Relaxed structures: RuCu3Al8

In RuCu3Al8, every Ru atom was replaced by Co or Ag. Each began in the structure of RuCu3Al8, and the atoms and the lattice relaxed within its symmetry.

CoCu3Al8 (C222), relaxed in PBEsol (VASP):
{"group": "C222", "cell": {"a": 4.76, "b": 8.395, "c": 8.504}, "sites": [["Al", "4k", 0.25, 0.25, 0.5949], ["Al", "4k", 0.25, 0.25, 0.9157], ["Al", "8l", 0.2389, 0.4117, 0.2425], ["Co", "2b", 0, 0.5, 0], ["Cu", "2a", 0, 0, 0], ["Cu", "2c", 0, 0.5, 0.5], ["Cu", "2d", 0, 0, 0.5]]}

AgCu3Al8 (C222), relaxed in PBEsol (VASP):
{"group": "C222", "cell": {"a": 4.93, "b": 8.557, "c": 8.638}, "sites": [["Ag", "2b", 0, 0.5, 0], ["Al", "4k", 0.25, 0.25, 0.5869], ["Al", "4k", 0.25, 0.25, 0.8986], ["Al", "8l", 0.2411, 0.0928, 0.2569], ["Cu", "2a", 0, 0, 0], ["Cu", "2c", 0, 0.5, 0.5], ["Cu", "2d", 0, 0, 0.5]]}
